Crystal record: CrVTe4 (P2/m)

The starting structure is that of PtO2 (P-3m1), with Pt replaced by equal parts of Cr and V and O replaced by Te in one ordered arrangement.

How was it computed?
VASP relaxed the cell in rev-vdW-DF2, with PBE PAW potentials (V_sv, Cr_pv, Te), a 500 eV cutoff, Gaussian smearing of 0.1 eV.

Computing times, on virtual CPUs of a shared server
Method | k-points | One run
rev-vdW-DF2 (VASP) | 6×10×6 | 5.1 min on 8 CPUs
One run is the wall time to compute the 6-atom cell from scratch, at fixed geometry with those k-points, plus any analysis of its bands, orbitals and charges, which differs between methods.

A machine-learned potential finds that this structure, once disturbed, distorts and gains at least 18 meV per atom. The density of states is a broadened average over interpolated bands, and can be 20% or more from the value at the Fermi level itself. The spins were started parallel, and another order may lie lower. The k-mesh alone can make changes of about 3% in the density of states, so its trend here is hardly resolved.

Where are the atoms?
{"space_group": "P2/m (No. 10)", "abc_angstrom": [6.198, 3.721, 6.565], "angles": [90, 90.35, 90], "sites": [["V", "1a", 0, 0, 0], ["Cr", "1f", 0, 0.5, 0.5], ["Te", "2m", 0.2561, 0, 0.3338], ["Te", "2n", 0.7391, 0.5, 0.1689]]}

What does the calculation predict?
Property | rev-vdW-DF2
Formation energy (eV/atom) | −0.212
Spin moment per atom (μB) | 0.60
Volume per atom (Å³) | 25.23
Density of states at E_F (states/eV per atom) | 0.74

It has no band gap in rev-vdW-DF2, and the states at the Fermi level are mainly V d, Cr d and Te p. Local-orbital LDA in the program CP2K has no result, as it didn't converge within the allowed steps.